Relaxed structures: MgCd3Zn2Te6

One point defect at a time was put into MgCd3Zn2Te6: Zn vacancy (site 2 of 2); Te vacancy (site 4 of 6); Te vacancy (site 6 of 6). The perfect cell has 36 atoms. Its lattice was held, and the atoms relaxed.

A neutral Zn vacancy (site 2 of 2) in MgCd3Zn2Te6 (P3m1), 36-atom cell, spin-polarized, relaxed in PBEsol (VASP):
{"group": "P31m", "cell": {"a": 7.744, "c": 22.165}, "sites": [["Cd", "1a", 0, 0, 0.3331], ["Cd", "2b", "1/3", "2/3", 0.3375], ["Cd", "3c", 0, 0.6644, 0.1609], ["Cd", "3c", 0, 0.688, 0.5118], ["Mg", "1a", 0, 0, 0.9879], ["Mg", "2b", "1/3", "2/3", 0.9892], ["Te", "1a", 0, 0, 0.2071], ["Te", "1a", 0, 0, 0.5744], ["Te", "1a", 0, 0, 0.8613], ["Te", "2b", "1/3", "2/3", 0.2101], ["Te", "2b", "1/3", "2/3", 0.5527], ["Te", "2b", "1/3", "2/3", 0.8627], ["Te", "3c", 0, 0.6578, 0.706], ["Te", "3c", 0, 0.667, 0.0345], ["Te", "3c", 0, 0.6705, 0.384], ["Zn", "2b", "1/3", "2/3", 0.6725], ["Zn", "3c", 0, 0.6647, 0.8239]]}

A neutral Te vacancy (site 4 of 6) in MgCd3Zn2Te6 (P3m1), 36-atom cell, relaxed in PBEsol (VASP):
{"group": "P31m", "cell": {"a": 7.744, "c": 22.165}, "sites": [["Cd", "1a", 0, 0, 0.1594], ["Cd", "1a", 0, 0, 0.4651], ["Cd", "2b", "1/3", "2/3", 0.1757], ["Cd", "2b", "1/3", "2/3", 0.508], ["Cd", "3c", 0, 0.275, 0.3499], ["Mg", "3c", 0, 0.342, 0.9936], ["Te", "1a", 0, 0, 0.0335], ["Te", "1a", 0, 0, 0.7078], ["Te", "2b", "1/3", "2/3", 0.0452], ["Te", "2b", "1/3", "2/3", 0.3805], ["Te", "2b", "1/3", "2/3", 0.7012], ["Te", "3c", 0, 0.3083, 0.5435], ["Te", "3c", 0, 0.3189, 0.22], ["Te", "3c", 0, 0.3369, 0.8641], ["Zn", "1a", 0, 0, 0.8285], ["Zn", "2b", "1/3", "2/3", 0.8229], ["Zn", "3c", 0, 0.3252, 0.6647]]}

A neutral Te vacancy (site 6 of 6) in MgCd3Zn2Te6 (P3m1), 36-atom cell, relaxed in PBEsol (VASP):
{"group": "P31m", "cell": {"a": 7.744, "c": 22.165}, "sites": [["Cd", "1a", 0, 0, 0.114], ["Cd", "1a", 0, 0, 0.5108], ["Cd", "2b", "1/3", "2/3", 0.1673], ["Cd", "2b", "1/3", "2/3", 0.5019], ["Cd", "3c", 0, 0.3231, 0.3266], ["Mg", "3c", 0, 0.3035, 0.0033], ["Te", "1a", 0, 0, 0.3828], ["Te", "1a", 0, 0, 0.7107], ["Te", "2b", "1/3", "2/3", 0.0378], ["Te", "2b", "1/3", "2/3", 0.3736], ["Te", "2b", "1/3", "2/3", 0.7158], ["Te", "3c", 0, 0.3025, 0.1983], ["Te", "3c", 0, 0.3257, 0.8744], ["Te", "3c", 0, 0.3388, 0.5549], ["Zn", "1a", 0, 0, 0.8302], ["Zn", "2b", "1/3", "2/3", 0.8374], ["Zn", "3c", 0, 0.3369, 0.6754]]}
